Relaxed structures: K2AgBiSb2

One point defect at a time was put into K2AgBiSb2: Ag vacancy; Sb vacancy. The perfect cell has 24 atoms. Its lattice was held, and the atoms relaxed.

A neutral Ag vacancy in K2AgBiSb2 (P-4m2), 24-atom cell, relaxed in PBEsol (VASP):
{"group": "I-4m2", "cell": {"a": 9.809, "c": 16.47}, "sites": [["Ag", "2b", 0, 0, 0.5], ["Ag", "4f", 0, 0.5, 0.0076], ["Bi", "8g", 0.24, 0.24, 0], ["K", "8i", 0, 0.2426, 0.3319], ["K", "8i", 0, 0.2476, 0.8287], ["Sb", "8i", 0, 0.2538, 0.6015], ["Sb", "8i", 0, 0.2615, 0.1158]]}

A neutral Sb vacancy in K2AgBiSb2 (P-4m2), 24-atom cell, relaxed in PBEsol (VASP):
23
Lattice="0 9.8092 0 -9.8092 0 0 4.9046 4.9046 8.235" pbc="T T T"
Bi 0 0.06 0.001
Bi 0 4.845 0.001
Ag -7.696 7.357 0.267
Ag -2.113 7.357 0.267
Sb -7.25 4.924 1.668
Sb -2.559 4.924 1.668
Sb -7.25 9.79 1.668
Sb -2.559 9.79 1.668
K -4.905 2.452 2.334
K 0 2.452 2.676
K -4.905 7.357 2.931
K 0 7.357 3.01
K -2.421 4.996 5.502
K 2.421 4.996 5.502
K -2.421 9.718 5.502
K 2.421 9.718 5.502
Sb -4.905 7.357 6.387
Sb -4.905 12.262 6.496
Sb 0 7.357 6.77
Bi 0 10.464 8.104
Bi 0 14.059 8.104
Ag -2.513 7.357 8.178
Ag 2.513 7.357 8.178
